Relaxed structures: Cd5Se2Te3

The amount of Sb in Cd5Se2Te3 was varied, by putting it in place of one Cd atom (next to 4 Te) in cells of 20 and 10 atoms. In each cell the atoms and the lattice relaxed.

Cd5Se2Te3 (I-4m2), relaxed in PBE (VASP):
{"group": "I-4m2", "cell": {"a": 4.574, "c": 32.077}, "sites": [["Cd", "2b", 0, 0, 0.5], ["Cd", "4e", 0, 0, 0.0912], ["Cd", "4e", 0, 0, 0.303], ["Se", "4f", 0, 0.5, 0.0454], ["Te", "2c", 0, 0.5, 0.25], ["Te", "4f", 0, 0.5, 0.6441]]}

Cd5Se2Te3 (I-4m2), relaxed in PBE+D3 (SIESTA):
{"group": "I-4m2", "cell": {"a": 4.517, "c": 31.18}, "sites": [["Cd", "2b", 0, 0, 0.5], ["Cd", "4e", 0, 0, 0.0899], ["Cd", "4e", 0, 0, 0.3035], ["Se", "4f", 0, 0.5, 0.0448], ["Te", "2c", 0, 0.5, 0.25], ["Te", "4f", 0, 0.5, 0.6432]]}

Sb substituting for Cd (next to 4 Te) in Cd5Se2Te3 (I-4m2), 10% Sb, relaxed in PBE (VASP):
20
Lattice="4.5523 4.5584 0 4.5575 -4.5636 0 -2.2761 -2.2792 -16.5688" pbc="T T T"
Cd 4.555 -0.003 -16.553
Cd 0 0 -16.496
Se 0.004 -2.294 -15.07
Se 4.554 -2.269 -15.07
Cd 2.279 -2.282 -13.579
Cd 2.276 2.279 -13.582
Te 2.285 -4.563 -11.875
Te 2.273 -0.001 -11.875
Cd 0 0 -10.162
Cd 4.555 -0.003 -10.176
Te 4.609 -2.279 -8.43
Te 4.501 2.274 -8.43
Cd 2.279 -2.282 -6.81
Sb 2.276 2.279 -6.148
Te 2.279 -0.255 -4.645
Te 6.831 0.25 -4.645
Cd 0 0 -2.908
Cd 4.555 -0.003 -2.903
Se 4.583 -2.285 -1.45
Se 4.527 2.279 -1.45

Sb substituting for Cd (next to 4 Te) in Cd5Se2Te3 (I-4m2), 10% Sb, relaxed in PBE+D3 (SIESTA):
20
Lattice="4.4519 4.4916 0 4.4624 -4.5022 0 -2.226 -2.2458 -16.1424" pbc="T T T"
Cd 0 0 -15.985
Se -0.012 -2.308 -14.706
Se 4.474 -2.194 -14.706
Cd 2.231 -2.251 -13.287
Cd 2.226 2.246 -13.223
Te 2.258 -4.477 -11.581
Te 2.204 -0.025 -11.581
Cd 4.457 -0.005 -9.923
Cd 0 0 -9.848
Te 4.631 -2.233 -8.191
Te 4.283 2.223 -8.191
Cd 2.231 -2.251 -6.814
Sb 2.226 2.246 -5.766
Te 2.226 -0.42 -4.511
Te 6.688 0.41 -4.511
Cd 0 0 -2.834
Cd 4.457 -0.005 -2.843
Se 4.539 -2.251 -1.414
Se 4.375 2.24 -1.414
Cd 2.231 -2.251 -0.096

Sb substituting for Cd (next to 4 Te) in Cd5Se2Te3 (I-4m2), 20% Sb, relaxed in PBE (VASP):
10
Lattice="0 -4.5787 0 -4.4366 0 0 2.2183 -2.2893 -17.2725" pbc="T T T"
Cd 0 -4.579 -17.163
Se 0 -2.289 -15.74
Cd -2.218 -2.289 -14.169
Te -2.218 -4.579 -12.505
Cd 0 -4.579 -10.72
Te 0 -2.289 -8.999
Sb -2.218 -2.289 -6.613
Te -2.218 -4.579 -4.734
Cd 0 -4.579 -2.891
Se 0 -2.289 -1.466

Sb substituting for Cd (next to 4 Te) in Cd5Se2Te3 (I-4m2), 20% Sb, relaxed in PBE+D3 (SIESTA):
10
Lattice="0 -4.5128 0 -4.2958 0 0 2.1479 -2.2564 -17.193" pbc="T T T"
Cd 0 -4.513 -17.064
Se 0 -2.256 -15.695
Cd -2.148 -2.256 -14.12
Te -2.148 -4.513 -12.49
Cd 0 -4.513 -10.681
Te 0 -2.256 -8.998
Sb -2.148 -2.256 -6.577
Te -2.148 -4.513 -4.662
Cd 0 -4.513 -2.829
Se 0 -2.256 -1.446
